Relaxed structures: PdAuCu3

In PdAuCu3, every Au atom was replaced by Ni, Ag, Cd or Hg. Each began in the structure of PdAuCu3, and the atoms and the lattice relaxed within its symmetry.

PdAuCu3 (C2/c), relaxed in r2SCAN+rVV10:
{"group": "C2/c", "cell": {"a": 4.455, "b": 13.682, "c": 4.457, "beta": 103.29}, "sites": [["Au", "4e", 0, 0.3526, 0.75], ["Cu", "4e", 0, 0.0447, 0.25], ["Cu", "4e", 0, 0.2501, 0.25], ["Cu", "4e", 0, 0.4546, 0.25], ["Pd", "4e", 0, 0.1464, 0.75]]}

PdNiCu3 (C2/c), relaxed in PBEsol:
{"group": "C2/c", "cell": {"a": 4.433, "b": 12.741, "c": 4.438, "beta": 109.46}, "sites": [["Cu", "4e", 0, 0.0509, 0.25], ["Cu", "4e", 0, 0.2506, 0.25], ["Cu", "4e", 0, 0.4525, 0.25], ["Ni", "4e", 0, 0.3533, 0.75], ["Pd", "4e", 0, 0.151, 0.75]]}

PdNiCu3 (C2/c), relaxed in r2SCAN+rVV10:
{"group": "C2/c", "cell": {"a": 4.435, "b": 12.742, "c": 4.44, "beta": 109.51}, "sites": [["Cu", "4e", 0, 0.0509, 0.25], ["Cu", "4e", 0, 0.2507, 0.25], ["Cu", "4e", 0, 0.4527, 0.25], ["Ni", "4e", 0, 0.3535, 0.75], ["Pd", "4e", 0, 0.151, 0.75]]}

PdAgCu3 (C2/c), relaxed in PBEsol:
{"group": "C2/c", "cell": {"a": 4.443, "b": 13.627, "c": 4.446, "beta": 103.67}, "sites": [["Ag", "4e", 0, 0.3518, 0.75], ["Cu", "4e", 0, 0.0444, 0.25], ["Cu", "4e", 0, 0.2499, 0.25], ["Cu", "4e", 0, 0.4541, 0.25], ["Pd", "4e", 0, 0.1468, 0.75]]}

PdAgCu3 (C2/c), relaxed in r2SCAN+rVV10:
{"group": "C2/c", "cell": {"a": 4.434, "b": 13.712, "c": 4.437, "beta": 103.09}, "sites": [["Ag", "4e", 0, 0.3519, 0.75], ["Cu", "4e", 0, 0.0439, 0.25], ["Cu", "4e", 0, 0.2499, 0.25], ["Cu", "4e", 0, 0.4546, 0.25], ["Pd", "4e", 0, 0.1468, 0.75]]}

PdCdCu3 (C2/c), relaxed in PBEsol:
{"group": "C2/c", "cell": {"a": 4.495, "b": 13.846, "c": 4.503, "beta": 105.38}, "sites": [["Cd", "4e", 0, 0.3512, 0.75], ["Cu", "4e", 0, 0.0422, 0.25], ["Cu", "4e", 0, 0.25, 0.25], ["Cu", "4e", 0, 0.4551, 0.25], ["Pd", "4e", 0, 0.147, 0.75]]}

PdCdCu3 (C2/c), relaxed in r2SCAN+rVV10:
{"group": "C2/c", "cell": {"a": 4.488, "b": 13.915, "c": 4.496, "beta": 104.99}, "sites": [["Cd", "4e", 0, 0.3513, 0.75], ["Cu", "4e", 0, 0.0418, 0.25], ["Cu", "4e", 0, 0.2501, 0.25], ["Cu", "4e", 0, 0.4555, 0.25], ["Pd", "4e", 0, 0.1471, 0.75]]}

PdHgCu3 (C2/c), relaxed in PBEsol:
{"group": "C2/c", "cell": {"a": 4.504, "b": 13.932, "c": 4.51, "beta": 105.07}, "sites": [["Cu", "4e", 0, 0.042, 0.25], ["Cu", "4e", 0, 0.2502, 0.25], ["Cu", "4e", 0, 0.4554, 0.25], ["Hg", "4e", 0, 0.3518, 0.75], ["Pd", "4e", 0, 0.1463, 0.75]]}

PdHgCu3 (C2/c), relaxed in r2SCAN+rVV10:
{"group": "C2/c", "cell": {"a": 4.496, "b": 14.01, "c": 4.502, "beta": 104.59}, "sites": [["Cu", "4e", 0, 0.0416, 0.25], ["Cu", "4e", 0, 0.2502, 0.25], ["Cu", "4e", 0, 0.4558, 0.25], ["Hg", "4e", 0, 0.352, 0.75], ["Pd", "4e", 0, 0.1463, 0.75]]}

PdNiCu3 (C2/c), held on the lattice of PdAuCu3, relaxed in r2SCAN:
{"group": "C2/c", "cell": {"a": 4.48, "b": 13.731, "c": 4.482, "beta": 103.44}, "sites": [["Cu", "4e", 0, 0.0499, 0.25], ["Cu", "4e", 0, 0.2501, 0.25], ["Cu", "4e", 0, 0.4532, 0.25], ["Ni", "4e", 0, 0.353, 0.75], ["Pd", "4e", 0, 0.1506, 0.75]]}

PdNiCu3 (C2/c), held on the lattice of PdAuCu3, relaxed in PBEsol:
{"group": "C2/c", "cell": {"a": 4.462, "b": 13.615, "c": 4.463, "beta": 103.81}, "sites": [["Cu", "4e", 0, 0.0498, 0.25], ["Cu", "4e", 0, 0.2501, 0.25], ["Cu", "4e", 0, 0.4529, 0.25], ["Ni", "4e", 0, 0.3524, 0.75], ["Pd", "4e", 0, 0.1505, 0.75]]}

PdNiCu3 (C2/c), held on the lattice of PdAuCu3, relaxed in r2SCAN+rVV10:
{"group": "C2/c", "cell": {"a": 4.455, "b": 13.683, "c": 4.457, "beta": 103.28}, "sites": [["Cu", "4e", 0, 0.0498, 0.25], ["Cu", "4e", 0, 0.2501, 0.25], ["Cu", "4e", 0, 0.4533, 0.25], ["Ni", "4e", 0, 0.3529, 0.75], ["Pd", "4e", 0, 0.1506, 0.75]]}
